Relaxed structures: PbSi5C6

One point defect at a time was put into PbSi5C6: C vacancy (site 1 of 6); C vacancy (site 3 of 6); Pb-on-Si antisite (site 5 of 5). The perfect cell has 36 atoms. Its lattice was held, and the atoms relaxed.

A neutral C vacancy (site 1 of 6) in PbSi5C6 (P3m1), 36-atom cell, spin-polarized, relaxed in PBE (Quantum ESPRESSO):
{"group": "P31m", "cell": {"a": 5.53, "c": 15.87}, "sites": [["C", "1a", 0, 0, 0.6298], ["C", "2b", "1/3", "2/3", 0.0993], ["C", "2b", "1/3", "2/3", 0.6298], ["C", "3c", 0, 0.3329, 0.472], ["C", "3c", 0, 0.3331, 0.7866], ["C", "3c", 0, 0.6641, 0.9437], ["C", "3c", 0, 0.665, 0.318], ["Pb", "3c", 0, 0.6926, 0.1688], ["Si", "1a", 0, 0, 0.5103], ["Si", "1a", 0, 0, 0.9787], ["Si", "2b", "1/3", "2/3", 0.5101], ["Si", "2b", "1/3", "2/3", 0.982], ["Si", "3c", 0, 0.3332, 0.6674], ["Si", "3c", 0, 0.3336, 0.3523], ["Si", "3c", 0, 0.6671, 0.8243]]}

A neutral C vacancy (site 3 of 6) in PbSi5C6 (P3m1), 36-atom cell, spin-polarized, relaxed in PBE (Quantum ESPRESSO):
{"group": "P31m", "cell": {"a": 5.53, "c": 15.87}, "sites": [["C", "1a", 0, 0, 0.9431], ["C", "2b", "1/3", "2/3", 0.3132], ["C", "2b", "1/3", "2/3", 0.9442], ["C", "3c", 0, 0.3204, 0.0985], ["C", "3c", 0, 0.3329, 0.6295], ["C", "3c", 0, 0.6656, 0.4717], ["C", "3c", 0, 0.6664, 0.7865], ["Pb", "1a", 0, 0, 0.1845], ["Pb", "2b", "1/3", "2/3", 0.1654], ["Si", "1a", 0, 0, 0.8247], ["Si", "2b", "1/3", "2/3", 0.8253], ["Si", "3c", 0, 0.3317, 0.9825], ["Si", "3c", 0, 0.3326, 0.5103], ["Si", "3c", 0, 0.6665, 0.6679], ["Si", "3c", 0, 0.6699, 0.3527]]}

A neutral Pb-on-Si antisite (site 5 of 5) in PbSi5C6 (P3m1), 36-atom cell, relaxed in PBE (Quantum ESPRESSO):
{"group": "P31m", "cell": {"a": 5.53, "c": 15.87}, "sites": [["C", "1a", 0, 0, 0.1232], ["C", "1a", 0, 0, 0.6276], ["C", "2b", "1/3", "2/3", 0.0982], ["C", "2b", "1/3", "2/3", 0.6284], ["C", "3c", 0, 0.33, 0.7844], ["C", "3c", 0, 0.3327, 0.4709], ["C", "3c", 0, 0.6249, 0.9394], ["C", "3c", 0, 0.6645, 0.3174], ["Pb", "1a", 0, 0, 0.9877], ["Pb", "3c", 0, 0.6518, 0.1729], ["Si", "1a", 0, 0, 0.5093], ["Si", "2b", "1/3", "2/3", 0.5095], ["Si", "2b", "1/3", "2/3", 0.9818], ["Si", "3c", 0, 0.3317, 0.6661], ["Si", "3c", 0, 0.3333, 0.3523], ["Si", "3c", 0, 0.6609, 0.8225]]}
